Relaxed structures from a DFT study of Ni on Mo's site in MoS2 (P63/mmc)

They can include metastable forms and reference structures, such as a clean host or a free molecule. Learned potentials proposed many of the starting structures, and made any amorphous part.

A periodic cell (Mo17NiS36, charge -2), relaxed in r2SCAN+rVV10:
54
Lattice="9.5196 0 0 4.7598 8.2442 0 0 0 12.4361" pbc="T T T"
S 9.505 3.797 1.378
S 4.771 0.922 1.527
S 3.192 3.674 1.53
S 6.312 3.685 1.519
S 7.936 6.474 1.513
S 11.116 6.469 1.508
S 4.771 6.483 1.591
S 1.503 1.017 1.73
S 8.034 1.037 1.732
Mo 7.912 4.595 3.003
Mo 11.112 4.605 3.011
Mo 3.246 1.867 3.124
Mo 6.267 1.89 3.123
Mo 4.751 4.615 3.092
Mo 6.428 7.32 3.147
Mo 9.529 7.328 3.087
Mo 12.626 7.316 3.142
Ni 9.521 1.249 3.327
S 9.514 3.403 4.362
S 3.148 3.705 4.626
S 6.362 3.723 4.63
S 7.997 6.347 4.643
S 1.672 0.855 4.711
S 4.765 0.905 4.704
S 7.862 0.89 4.699
S 4.773 6.429 4.664
S 11.058 6.352 4.651
S 3.176 1.845 7.772
S 6.346 1.845 7.771
S 9.519 1.847 7.765
S 4.758 4.593 7.768
S 7.935 4.589 7.77
S 11.101 4.589 7.77
S 6.347 7.336 7.769
S 9.52 7.339 7.771
S 12.691 7.338 7.768
Mo 1.589 0.932 9.322
Mo 4.766 0.929 9.328
Mo 7.94 0.932 9.322
Mo 3.176 3.681 9.326
Mo 6.349 3.681 9.326
Mo 9.522 3.68 9.331
Mo 4.762 6.426 9.325
Mo 7.938 6.424 9.327
Mo 11.109 6.424 9.329
S 3.171 1.842 10.881
S 6.35 1.842 10.882
S 9.52 1.842 10.881
S 4.759 4.594 10.884
S 7.933 4.589 10.89
S 11.102 4.589 10.891
S 6.344 7.341 10.88
S 9.52 7.335 10.885
S 12.694 7.34 10.881

A periodic cell (Mo17NiS36, charge -2, atomic moments summing to 1.7 μB), relaxed in r2SCAN+rVV10:
54
Lattice="9.5196 0 0 4.7598 8.2442 0 0 0 12.4361" pbc="T T T"
S 9.503 3.859 1.371
S 4.773 0.923 1.524
S 3.159 3.65 1.538
S 6.325 3.672 1.523
S 7.92 6.491 1.521
S 11.127 6.495 1.517
S 4.763 6.443 1.58
S 1.514 0.976 1.71
S 8.053 1.03 1.726
Mo 7.923 4.617 3.005
Mo 11.069 4.632 3.017
Mo 3.231 1.817 3.127
Mo 6.288 1.866 3.122
Mo 4.747 4.586 3.091
Mo 9.527 7.345 3.092
Mo 12.663 7.31 3.141
Mo 6.394 7.294 3.15
Ni 9.546 1.284 3.319
S 9.515 3.51 4.403
S 3.123 3.68 4.619
S 6.371 3.703 4.623
S 7.984 6.364 4.647
S 1.669 0.849 4.729
S 4.776 0.907 4.706
S 7.897 0.898 4.707
S 4.759 6.387 4.674
S 11.075 6.381 4.654
S 3.175 1.844 7.768
S 6.346 1.844 7.768
S 9.52 1.848 7.765
S 4.759 4.59 7.765
S 7.936 4.588 7.766
S 11.101 4.589 7.765
S 6.346 7.334 7.769
S 9.52 7.337 7.769
S 12.691 7.338 7.766
Mo 1.588 0.93 9.32
Mo 4.763 0.929 9.325
Mo 7.938 0.931 9.321
Mo 3.175 3.677 9.322
Mo 6.349 3.678 9.324
Mo 9.521 3.68 9.329
Mo 4.76 6.425 9.324
Mo 7.936 6.423 9.326
Mo 11.109 6.424 9.325
S 3.171 1.841 10.881
S 6.348 1.841 10.882
S 9.52 1.842 10.88
S 4.758 4.591 10.882
S 7.931 4.591 10.884
S 11.107 4.59 10.884
S 6.343 7.341 10.879
S 9.521 7.338 10.882
S 12.693 7.342 10.881

A periodic cell (Mo17NiS36, charge -2, atomic moments summing to 3.5 μB), relaxed in r2SCAN+rVV10:
54
Lattice="9.5196 0 0 4.7598 8.2442 0 0 0 12.4361" pbc="T T T"
S 9.515 3.886 1.366
S 4.765 0.923 1.536
S 3.167 3.647 1.531
S 6.345 3.654 1.528
S 7.914 6.495 1.523
S 11.136 6.495 1.525
S 4.763 6.438 1.582
S 1.531 0.96 1.662
S 8.01 0.992 1.675
Mo 7.944 4.633 3.005
Mo 11.086 4.629 3.015
Mo 3.2 1.808 3.115
Mo 6.311 1.823 3.114
Mo 4.754 4.574 3.09
Mo 6.37 7.309 3.147
Mo 9.521 7.342 3.089
Mo 12.676 7.316 3.146
Ni 9.527 1.459 3.365
S 9.514 3.554 4.448
S 3.129 3.675 4.614
S 6.39 3.687 4.609
S 7.973 6.373 4.643
S 11.079 6.382 4.648
S 1.684 0.847 4.748
S 4.768 0.907 4.678
S 4.764 6.382 4.673
S 7.849 0.868 4.752
S 3.174 1.839 7.766
S 6.346 1.837 7.767
S 9.521 1.844 7.767
S 4.759 4.586 7.77
S 7.934 4.586 7.77
S 11.103 4.586 7.768
S 6.347 7.334 7.766
S 9.518 7.336 7.769
S 12.69 7.337 7.763
Mo 1.591 0.925 9.32
Mo 4.763 0.927 9.325
Mo 7.939 0.926 9.32
Mo 3.175 3.674 9.325
Mo 6.351 3.673 9.325
Mo 9.523 3.679 9.329
Mo 4.762 6.425 9.324
Mo 7.935 6.423 9.326
Mo 11.111 6.422 9.324
S 3.17 1.835 10.884
S 6.35 1.834 10.884
S 9.521 1.839 10.879
S 4.76 4.588 10.881
S 7.931 4.587 10.884
S 11.107 4.588 10.885
S 6.343 7.338 10.881
S 9.521 7.335 10.882
S 12.692 7.339 10.881

A periodic cell (Mo17NiS36), relaxed in r2SCAN+rVV10:
54
Lattice="9.5196 0 0 4.7598 8.2442 0 0 0 12.4361" pbc="T T T"
S 1.699 0.811 1.445
S 4.781 0.92 1.533
S 7.907 0.893 1.496
S 7.993 6.336 1.545
S 4.753 6.397 1.519
S 3.113 3.682 1.584
S 6.339 3.708 1.567
S 11.07 6.354 1.563
S 9.483 3.465 1.804
Ni 9.616 1.312 2.853
Mo 6.411 7.295 3.033
Mo 3.18 1.833 3.074
Mo 6.314 1.899 3.085
Mo 4.73 4.595 3.108
Mo 9.524 7.327 3.106
Mo 12.662 7.333 3.058
Mo 7.894 4.595 3.201
Mo 11.046 4.595 3.211
S 8.099 1.058 4.448
S 1.542 0.917 4.509
S 4.765 0.929 4.63
S 4.764 6.465 4.608
S 3.163 3.65 4.676
S 6.292 3.676 4.697
S 7.919 6.482 4.684
S 11.129 6.495 4.672
S 9.484 3.863 4.823
S 3.171 1.838 7.761
S 6.346 1.839 7.761
S 9.518 1.839 7.762
S 4.756 4.591 7.76
S 7.929 4.589 7.758
S 11.104 4.59 7.755
S 6.342 7.339 7.763
S 9.52 7.337 7.76
S 12.692 7.339 7.761
Mo 1.589 0.929 9.317
Mo 4.763 0.928 9.313
Mo 7.937 0.93 9.316
Mo 3.174 3.678 9.31
Mo 6.348 3.678 9.312
Mo 9.522 3.678 9.308
Mo 4.762 6.426 9.315
Mo 7.936 6.424 9.311
Mo 11.109 6.424 9.312
S 3.174 1.843 10.867
S 6.343 1.843 10.867
S 9.518 1.844 10.868
S 4.755 4.588 10.865
S 7.933 4.587 10.864
S 11.101 4.587 10.865
S 6.346 7.334 10.867
S 9.519 7.334 10.866
S 12.688 7.336 10.869

A periodic cell (Mo17NiS36, atomic moments summing to 1.7 μB), relaxed in r2SCAN+rVV10:
54
Lattice="9.5196 0 0 4.7598 8.2442 0 0 0 12.4361" pbc="T T T"
S 9.488 3.878 1.363
S 4.765 0.921 1.544
S 3.176 3.655 1.527
S 6.323 3.667 1.514
S 7.92 6.504 1.513
S 11.129 6.486 1.517
S 4.767 6.456 1.585
S 1.506 0.98 1.714
S 8.058 1.03 1.729
Mo 7.922 4.621 2.983
Mo 11.092 4.608 3.004
Mo 3.212 1.836 3.131
Mo 6.298 1.857 3.126
Mo 4.751 4.588 3.093
Mo 9.526 7.335 3.089
Mo 12.661 7.317 3.143
Mo 6.391 7.309 3.158
Ni 9.543 1.354 3.35
S 9.51 3.477 4.407
S 3.132 3.69 4.622
S 6.379 3.704 4.619
S 7.991 6.35 4.649
S 11.068 6.359 4.643
S 1.667 0.84 4.731
S 4.769 0.9 4.692
S 7.886 0.889 4.708
S 4.763 6.394 4.68
S 3.174 1.842 7.772
S 6.344 1.842 7.771
S 9.519 1.845 7.769
S 4.758 4.588 7.772
S 7.933 4.587 7.772
S 11.103 4.588 7.772
S 6.346 7.334 7.771
S 9.519 7.336 7.773
S 12.691 7.335 7.769
Mo 1.589 0.93 9.321
Mo 4.764 0.928 9.325
Mo 7.939 0.93 9.32
Mo 3.176 3.678 9.325
Mo 6.35 3.678 9.325
Mo 9.523 3.678 9.327
Mo 4.763 6.426 9.324
Mo 7.936 6.423 9.325
Mo 11.11 6.424 9.325
S 3.17 1.839 10.877
S 6.348 1.839 10.877
S 9.518 1.84 10.875
S 4.758 4.59 10.878
S 7.93 4.589 10.88
S 11.105 4.589 10.88
S 6.344 7.339 10.876
S 9.519 7.336 10.878
S 12.692 7.34 10.877

A periodic cell (Mo17NiS36, atomic moments summing to 3.4 μB), relaxed in r2SCAN+rVV10:
54
Lattice="9.5196 0 0 4.7598 8.2442 0 0 0 12.4361" pbc="T T T"
S 4.767 0.91 1.527
S 4.764 6.405 1.549
S 7.947 6.433 1.53
S 11.101 6.432 1.529
S 1.559 0.922 1.604
S 7.989 0.954 1.617
S 3.158 3.664 1.553
S 6.354 3.674 1.553
S 9.507 3.66 1.6
Ni 9.527 1.629 3.101
Mo 3.206 1.826 3.102
Mo 6.307 1.84 3.103
Mo 4.753 4.573 3.102
Mo 7.917 4.632 3.101
Mo 11.107 4.623 3.101
Mo 6.365 7.288 3.103
Mo 9.522 7.335 3.102
Mo 12.681 7.293 3.101
S 1.56 0.922 4.603
S 7.992 0.953 4.583
S 3.158 3.664 4.649
S 9.51 3.665 4.607
S 4.766 0.908 4.677
S 6.355 3.674 4.651
S 4.763 6.404 4.656
S 7.948 6.432 4.675
S 11.102 6.432 4.673
S 3.172 1.835 7.774
S 6.346 1.835 7.774
S 9.519 1.837 7.775
S 4.759 4.583 7.775
S 7.933 4.583 7.773
S 11.104 4.583 7.772
S 6.345 7.332 7.774
S 9.519 7.332 7.775
S 12.693 7.332 7.774
Mo 1.59 0.924 9.327
Mo 4.764 0.924 9.328
Mo 7.938 0.924 9.327
Mo 3.176 3.672 9.327
Mo 6.351 3.672 9.327
Mo 9.523 3.672 9.327
Mo 4.764 6.42 9.328
Mo 7.937 6.419 9.327
Mo 11.11 6.42 9.327
S 3.172 1.835 10.881
S 6.347 1.835 10.881
S 9.519 1.837 10.879
S 4.758 4.583 10.88
S 7.933 4.583 10.881
S 11.104 4.583 10.881
S 6.346 7.332 10.881
S 9.519 7.331 10.88
S 12.692 7.332 10.881

A periodic cell (Mo17NiS36, charge +2), relaxed in r2SCAN+rVV10:
54
Lattice="9.5196 0 0 4.7598 8.2442 0 0 0 12.4361" pbc="T T T"
S 6.33 3.66 1.535
S 4.759 6.401 1.547
S 11.104 6.436 1.536
S 7.941 6.452 1.49
S 1.552 0.897 1.65
S 4.76 0.912 1.552
S 3.143 3.639 1.558
S 9.469 3.73 1.558
S 8.08 1.001 1.697
Mo 3.182 1.802 3.122
Mo 6.309 1.862 3.112
Ni 9.638 1.883 3.119
Mo 4.74 4.563 3.107
Mo 11.08 4.608 3.09
Mo 7.852 4.668 3.085
Mo 6.373 7.211 3.129
Mo 9.511 7.327 3.106
Mo 12.704 7.272 3.109
S 8.081 0.991 4.53
S 1.588 0.855 4.634
S 9.489 3.662 4.571
S 4.773 0.906 4.678
S 3.131 3.654 4.655
S 6.346 3.671 4.665
S 4.747 6.387 4.681
S 7.966 6.409 4.724
S 11.096 6.415 4.662
S 3.166 1.827 7.771
S 6.345 1.829 7.771
S 9.516 1.829 7.775
S 4.754 4.577 7.777
S 7.929 4.579 7.77
S 11.105 4.58 7.769
S 6.344 7.331 7.775
S 9.519 7.328 7.774
S 12.687 7.329 7.773
Mo 1.59 0.92 9.324
Mo 4.762 0.919 9.318
Mo 7.937 0.92 9.322
Mo 3.173 3.666 9.322
Mo 6.351 3.666 9.322
Mo 9.523 3.669 9.318
Mo 4.762 6.42 9.322
Mo 7.936 6.416 9.322
Mo 11.109 6.415 9.324
S 3.172 1.83 10.873
S 6.343 1.828 10.87
S 9.515 1.832 10.867
S 4.754 4.577 10.867
S 7.935 4.577 10.869
S 11.097 4.577 10.871
S 6.344 7.327 10.873
S 9.519 7.328 10.87
S 12.688 7.329 10.873

A periodic cell (Mo17NiS36, charge +2, atomic moments summing to 1.6 μB), relaxed in r2SCAN+rVV10:
54
Lattice="9.5196 0 0 4.7598 8.2442 0 0 0 12.4361" pbc="T T T"
S 1.645 0.854 1.54
S 4.784 0.913 1.539
S 6.309 3.69 1.546
S 4.755 6.427 1.544
S 7.962 6.396 1.521
S 11.103 6.419 1.542
S 8.015 0.99 1.613
S 3.127 3.659 1.56
S 9.484 3.586 1.658
Ni 9.651 1.536 3.051
Mo 3.189 1.805 3.098
Mo 6.309 1.887 3.108
Mo 4.725 4.589 3.105
Mo 7.859 4.617 3.126
Mo 11.068 4.612 3.115
Mo 6.399 7.292 3.088
Mo 9.532 7.325 3.105
Mo 12.677 7.335 3.093
S 1.613 0.887 4.62
S 8.044 1.017 4.555
S 9.477 3.686 4.644
S 4.755 6.44 4.647
S 4.774 0.913 4.666
S 3.129 3.66 4.653
S 6.302 3.69 4.678
S 7.946 6.431 4.69
S 11.114 6.442 4.669
S 3.171 1.835 7.777
S 6.345 1.835 7.776
S 9.518 1.835 7.777
S 4.755 4.586 7.779
S 7.932 4.583 7.774
S 11.101 4.584 7.773
S 6.344 7.332 7.779
S 9.517 7.335 7.777
S 12.69 7.336 7.775
Mo 1.589 0.925 9.328
Mo 4.763 0.926 9.327
Mo 7.936 0.927 9.327
Mo 3.172 3.674 9.327
Mo 6.349 3.674 9.325
Mo 9.521 3.673 9.324
Mo 4.76 6.425 9.329
Mo 7.936 6.42 9.326
Mo 11.108 6.422 9.325
S 3.17 1.837 10.878
S 6.344 1.839 10.877
S 9.517 1.839 10.875
S 4.754 4.586 10.875
S 7.932 4.584 10.876
S 11.098 4.586 10.877
S 6.345 7.333 10.877
S 9.518 7.332 10.875
S 12.686 7.336 10.878

A periodic cell (Mo17NiS36, charge -4), relaxed in r2SCAN+rVV10:
54
Lattice="9.5196 0 0 4.7598 8.2442 0 0 0 12.4361" pbc="T T T"
S 4.728 0.888 1.54
S 7.911 0.875 1.51
S 6.352 3.667 1.543
S 9.528 3.746 1.504
S 11.117 6.419 1.494
S 3.184 3.61 1.597
S 4.829 6.402 1.593
S 7.932 6.478 1.567
S 1.445 1.005 1.827
Ni 9.021 2.131 2.91
Mo 6.309 1.792 3.073
Mo 4.784 4.553 3.124
Mo 7.955 4.637 3.066
Mo 11.156 4.649 3.094
Mo 12.698 7.236 3.09
Mo 9.56 7.315 3.122
Mo 3.243 1.779 3.191
Mo 6.392 7.299 3.202
S 8.097 0.945 4.489
S 9.57 3.55 4.495
S 6.401 3.643 4.631
S 4.848 0.879 4.715
S 3.176 3.658 4.678
S 4.775 6.379 4.685
S 8.004 6.364 4.692
S 11.138 6.422 4.706
S 1.74 0.816 4.835
S 3.179 1.83 7.777
S 6.367 1.815 7.774
S 9.54 1.835 7.78
S 4.767 4.582 7.77
S 7.93 4.572 7.784
S 11.121 4.577 7.775
S 6.351 7.316 7.762
S 9.532 7.325 7.772
S 12.692 7.319 7.763
Mo 1.605 0.883 9.328
Mo 4.773 0.911 9.335
Mo 7.963 0.895 9.336
Mo 3.187 3.674 9.338
Mo 6.344 3.657 9.335
Mo 9.544 3.681 9.341
Mo 4.761 6.421 9.337
Mo 7.931 6.418 9.334
Mo 11.12 6.4 9.336
S 3.176 1.824 10.896
S 6.367 1.815 10.899
S 9.543 1.828 10.89
S 4.769 4.584 10.902
S 7.926 4.578 10.886
S 11.125 4.579 10.899
S 6.353 7.326 10.91
S 9.531 7.327 10.899
S 12.693 7.324 10.906

A periodic cell (Mo17NiS36, charge -4, atomic moments summing to 1.8 μB), relaxed in r2SCAN+rVV10:
54
Lattice="9.5196 0 0 4.7598 8.2442 0 0 0 12.4361" pbc="T T T"
S 1.656 0.86 1.479
S 4.783 0.901 1.527
S 4.772 6.399 1.548
S 7.967 6.408 1.532
S 11.108 6.426 1.505
S 3.167 3.658 1.553
S 6.369 3.66 1.569
S 8.027 0.93 1.664
S 9.539 3.62 1.653
Mo 3.201 1.806 3.071
Mo 6.297 1.803 3.121
Mo 4.765 4.569 3.101
Mo 7.947 4.651 3.122
Mo 11.143 4.651 3.117
Mo 12.674 7.25 3.113
Mo 6.372 7.3 3.069
Mo 9.534 7.324 3.102
Ni 8.981 2.152 3.19
S 1.54 0.926 4.561
S 7.947 0.905 4.643
S 3.172 3.639 4.639
S 4.791 6.407 4.641
S 4.733 0.905 4.671
S 6.351 3.672 4.658
S 9.527 3.706 4.655
S 11.107 6.433 4.717
S 7.937 6.452 4.664
S 3.181 1.821 7.758
S 6.343 1.813 7.752
S 9.531 1.825 7.774
S 4.774 4.577 7.772
S 7.937 4.576 7.777
S 11.121 4.575 7.774
S 6.358 7.33 7.763
S 9.528 7.326 7.767
S 12.708 7.328 7.77
Mo 1.617 0.909 9.323
Mo 4.762 0.909 9.323
Mo 7.923 0.922 9.321
Mo 3.2 3.639 9.322
Mo 6.352 3.624 9.322
Mo 9.53 3.659 9.322
Mo 4.79 6.427 9.322
Mo 7.946 6.432 9.324
Mo 11.119 6.429 9.321
S 3.183 1.822 10.887
S 6.347 1.813 10.893
S 9.53 1.823 10.87
S 4.776 4.576 10.872
S 7.937 4.573 10.868
S 11.121 4.575 10.87
S 6.359 7.329 10.882
S 9.532 7.325 10.88
S 12.707 7.329 10.873

A periodic cell (Mo17NiS36, charge -3, atomic moments summing to 0.9 μB), relaxed in r2SCAN+rVV10:
54
Lattice="9.5196 0 0 4.7598 8.2442 0 0 0 12.4361" pbc="T T T"
S 9.506 3.829 1.368
S 4.776 0.921 1.512
S 3.178 3.663 1.532
S 6.322 3.676 1.525
S 7.926 6.485 1.521
S 11.12 6.484 1.509
S 4.767 6.461 1.586
S 1.505 1.009 1.729
S 8.037 1.028 1.734
Mo 7.923 4.609 3.005
Mo 11.1 4.624 3.014
Mo 3.254 1.841 3.126
Mo 6.267 1.868 3.127
Mo 4.752 4.599 3.092
Mo 6.409 7.309 3.15
Mo 9.527 7.343 3.092
Mo 12.639 7.304 3.145
Ni 9.525 1.261 3.326
S 9.518 3.451 4.373
S 3.138 3.694 4.623
S 6.37 3.714 4.626
S 7.989 6.355 4.645
S 1.667 0.864 4.72
S 4.767 0.904 4.723
S 7.871 0.89 4.711
S 4.766 6.406 4.672
S 11.062 6.365 4.66
S 3.178 1.847 7.766
S 6.345 1.843 7.765
S 9.522 1.85 7.762
S 4.761 4.59 7.76
S 7.935 4.588 7.761
S 11.1 4.59 7.764
S 6.345 7.332 7.768
S 9.521 7.338 7.764
S 12.692 7.341 7.763
Mo 1.594 0.931 9.319
Mo 4.762 0.93 9.325
Mo 7.939 0.938 9.321
Mo 3.178 3.681 9.323
Mo 6.347 3.676 9.322
Mo 9.517 3.683 9.33
Mo 4.76 6.419 9.323
Mo 7.936 6.42 9.325
Mo 11.108 6.424 9.325
S 3.173 1.844 10.882
S 6.347 1.841 10.885
S 9.524 1.844 10.881
S 4.76 4.591 10.888
S 7.929 4.59 10.888
S 11.105 4.591 10.886
S 6.342 7.339 10.879
S 9.521 7.337 10.885
S 12.694 7.344 10.881

A periodic cell (Mo17NiS36, charge -1, atomic moments summing to 0.8 μB), relaxed in r2SCAN+rVV10:
54
Lattice="9.5196 0 0 4.7598 8.2442 0 0 0 12.4361" pbc="T T T"
S 1.694 0.827 1.461
S 4.777 0.907 1.51
S 7.888 0.901 1.502
S 4.759 6.411 1.528
S 3.127 3.69 1.579
S 6.348 3.713 1.571
S 7.992 6.338 1.551
S 11.063 6.354 1.557
S 9.499 3.432 1.821
Ni 9.57 1.287 2.856
Mo 6.415 7.304 3.042
Mo 3.219 1.841 3.071
Mo 6.286 1.891 3.083
Mo 4.738 4.603 3.108
Mo 9.524 7.327 3.109
Mo 12.644 7.326 3.057
Mo 7.895 4.592 3.199
Mo 11.078 4.6 3.198
S 1.526 0.963 4.488
S 8.069 1.053 4.452
S 4.764 6.472 4.609
S 4.764 0.918 4.657
S 3.172 3.654 4.67
S 6.299 3.682 4.69
S 7.924 6.473 4.684
S 11.12 6.479 4.68
S 9.493 3.833 4.826
S 3.171 1.84 7.76
S 6.346 1.841 7.759
S 9.519 1.84 7.759
S 4.757 4.593 7.757
S 7.931 4.589 7.753
S 11.104 4.589 7.752
S 6.343 7.339 7.76
S 9.52 7.339 7.757
S 12.693 7.34 7.758
Mo 1.589 0.93 9.316
Mo 4.764 0.929 9.314
Mo 7.938 0.93 9.316
Mo 3.175 3.678 9.311
Mo 6.349 3.679 9.312
Mo 9.523 3.678 9.308
Mo 4.762 6.426 9.314
Mo 7.937 6.423 9.31
Mo 11.11 6.423 9.31
S 3.174 1.843 10.868
S 6.346 1.843 10.867
S 9.519 1.844 10.869
S 4.756 4.589 10.867
S 7.934 4.586 10.865
S 11.102 4.587 10.866
S 6.348 7.334 10.867
S 9.52 7.334 10.865
S 12.689 7.337 10.869

A periodic cell (Mo17NiS36, charge -1, atomic moments summing to 2.6 μB), relaxed in r2SCAN+rVV10:
54
Lattice="9.5196 0 0 4.7598 8.2442 0 0 0 12.4361" pbc="T T T"
S 9.507 3.903 1.362
S 4.768 0.919 1.534
S 3.159 3.642 1.533
S 6.349 3.654 1.531
S 7.914 6.509 1.518
S 11.133 6.506 1.517
S 4.762 6.42 1.578
S 1.489 0.979 1.715
S 8.054 1.016 1.717
Mo 7.945 4.647 3.001
Mo 11.08 4.638 3.01
Mo 3.211 1.81 3.129
Mo 6.304 1.829 3.125
Mo 4.751 4.566 3.092
Mo 6.367 7.289 3.15
Mo 9.523 7.348 3.091
Mo 12.678 7.299 3.144
Ni 9.529 1.357 3.333
S 9.513 3.549 4.427
S 3.12 3.677 4.615
S 6.395 3.692 4.611
S 1.656 0.851 4.724
S 4.77 0.899 4.699
S 7.897 0.887 4.71
S 4.761 6.364 4.679
S 7.977 6.376 4.651
S 11.074 6.383 4.652
S 3.174 1.842 7.769
S 6.345 1.841 7.769
S 9.52 1.846 7.767
S 4.759 4.588 7.768
S 7.935 4.587 7.769
S 11.102 4.588 7.768
S 6.346 7.334 7.769
S 9.519 7.335 7.771
S 12.692 7.336 7.768
Mo 1.589 0.93 9.32
Mo 4.764 0.928 9.323
Mo 7.939 0.931 9.32
Mo 3.176 3.677 9.323
Mo 6.351 3.677 9.323
Mo 9.523 3.679 9.328
Mo 4.763 6.424 9.323
Mo 7.937 6.423 9.325
Mo 11.11 6.424 9.325
S 3.171 1.839 10.877
S 6.348 1.839 10.878
S 9.519 1.841 10.877
S 4.759 4.589 10.879
S 7.931 4.589 10.881
S 11.106 4.589 10.882
S 6.343 7.339 10.876
S 9.52 7.337 10.879
S 12.694 7.339 10.877

A periodic cell (Mo17NiS36, charge -1, atomic moments summing to 4.3 μB), relaxed in r2SCAN+rVV10:
54
Lattice="9.5196 0 0 4.7598 8.2442 0 0 0 12.4361" pbc="T T T"
S 4.765 0.913 1.544
S 7.946 6.422 1.542
S 11.103 6.424 1.542
S 1.581 0.912 1.579
S 7.956 0.931 1.587
S 3.163 3.66 1.559
S 6.354 3.667 1.558
S 9.512 3.668 1.577
S 4.763 6.416 1.558
Mo 3.194 1.819 3.107
Mo 6.318 1.829 3.106
Ni 9.543 1.853 3.116
Mo 4.754 4.576 3.105
Mo 7.925 4.613 3.106
Mo 11.105 4.607 3.106
Mo 6.368 7.304 3.105
Mo 9.521 7.331 3.106
Mo 12.675 7.305 3.105
S 1.579 0.908 4.633
S 7.96 0.928 4.622
S 9.512 3.675 4.639
S 4.766 0.911 4.67
S 3.164 3.661 4.653
S 6.354 3.667 4.653
S 4.764 6.416 4.652
S 7.945 6.423 4.668
S 11.104 6.423 4.668
S 3.172 1.831 7.768
S 6.346 1.83 7.767
S 9.519 1.832 7.768
S 4.759 4.58 7.769
S 7.933 4.579 7.768
S 11.104 4.579 7.767
S 6.345 7.329 7.768
S 9.519 7.328 7.769
S 12.692 7.33 7.767
Mo 1.59 0.92 9.323
Mo 4.763 0.92 9.323
Mo 7.937 0.92 9.323
Mo 3.176 3.667 9.323
Mo 6.351 3.667 9.323
Mo 9.523 3.668 9.323
Mo 4.763 6.416 9.323
Mo 7.935 6.415 9.323
Mo 11.111 6.415 9.322
S 3.171 1.831 10.879
S 6.347 1.83 10.879
S 9.519 1.831 10.877
S 4.759 4.578 10.877
S 7.933 4.578 10.878
S 11.105 4.579 10.878
S 6.345 7.329 10.878
S 9.519 7.327 10.877
S 12.691 7.329 10.879

A periodic cell (Mo17NiS36, charge +1, atomic moments summing to 0.9 μB), relaxed in r2SCAN+rVV10:
54
Lattice="9.5196 0 0 4.7598 8.2442 0 0 0 12.4361" pbc="T T T"
S 1.692 0.799 1.444
S 4.783 0.909 1.53
S 7.924 0.909 1.504
S 4.751 6.378 1.518
S 3.109 3.673 1.582
S 6.354 3.698 1.581
S 7.987 6.339 1.55
S 11.076 6.364 1.565
S 9.491 3.501 1.779
Ni 9.611 1.372 2.846
Mo 6.387 7.289 3.039
Mo 3.176 1.815 3.069
Mo 6.318 1.876 3.09
Mo 4.733 4.577 3.111
Mo 9.525 7.331 3.111
Mo 12.676 7.328 3.061
Mo 7.901 4.615 3.224
Mo 11.05 4.598 3.201
S 1.53 0.927 4.512
S 8.102 1.055 4.462
S 4.761 0.925 4.638
S 4.759 6.446 4.618
S 3.147 3.643 4.675
S 6.302 3.667 4.702
S 7.913 6.497 4.693
S 11.135 6.492 4.673
S 9.476 3.893 4.839
S 3.171 1.836 7.76
S 6.345 1.836 7.76
S 9.519 1.837 7.762
S 4.757 4.588 7.76
S 7.93 4.586 7.757
S 11.102 4.588 7.755
S 6.343 7.337 7.761
S 9.518 7.338 7.759
S 12.693 7.338 7.758
Mo 1.59 0.928 9.314
Mo 4.763 0.928 9.311
Mo 7.938 0.929 9.313
Mo 3.175 3.676 9.307
Mo 6.349 3.676 9.308
Mo 9.522 3.677 9.306
Mo 4.763 6.425 9.311
Mo 7.936 6.423 9.307
Mo 11.109 6.424 9.306
S 3.172 1.842 10.863
S 6.344 1.842 10.863
S 9.518 1.842 10.863
S 4.755 4.586 10.86
S 7.932 4.587 10.86
S 11.102 4.588 10.859
S 6.346 7.333 10.862
S 9.518 7.333 10.86
S 12.688 7.335 10.862

A periodic cell (Mo17NiS36, charge +1, atomic moments summing to 2.5 μB), relaxed in r2SCAN+rVV10:
54
Lattice="9.5196 0 0 4.7598 8.2442 0 0 0 12.4361" pbc="T T T"
S 1.639 0.864 1.518
S 4.762 0.899 1.517
S 7.899 0.895 1.518
S 4.768 6.406 1.53
S 7.977 6.373 1.538
S 11.074 6.371 1.548
S 3.145 3.684 1.572
S 6.361 3.695 1.565
S 9.502 3.485 1.789
Ni 9.526 1.393 2.925
Mo 3.211 1.838 3.083
Mo 6.296 1.853 3.082
Mo 4.751 4.59 3.107
Mo 6.394 7.304 3.066
Mo 9.522 7.325 3.11
Mo 12.659 7.313 3.067
Mo 7.899 4.625 3.174
Mo 11.11 4.615 3.177
S 1.527 0.961 4.528
S 8.013 0.992 4.514
S 4.766 6.449 4.628
S 4.763 0.912 4.662
S 3.181 3.664 4.673
S 6.327 3.668 4.676
S 7.928 6.473 4.696
S 11.123 6.471 4.686
S 9.502 3.809 4.763
S 3.17 1.838 7.758
S 6.348 1.836 7.759
S 9.519 1.837 7.76
S 4.757 4.589 7.757
S 7.938 4.585 7.752
S 11.1 4.585 7.753
S 6.344 7.339 7.757
S 9.52 7.338 7.756
S 12.692 7.339 7.756
Mo 1.59 0.928 9.311
Mo 4.765 0.928 9.307
Mo 7.941 0.927 9.312
Mo 3.176 3.678 9.305
Mo 6.353 3.678 9.303
Mo 9.524 3.676 9.306
Mo 4.764 6.426 9.306
Mo 7.939 6.421 9.302
Mo 11.11 6.422 9.304
S 3.174 1.841 10.858
S 6.345 1.842 10.857
S 9.52 1.842 10.861
S 4.759 4.588 10.854
S 7.934 4.586 10.857
S 11.102 4.586 10.857
S 6.348 7.33 10.857
S 9.518 7.332 10.855
S 12.691 7.332 10.858
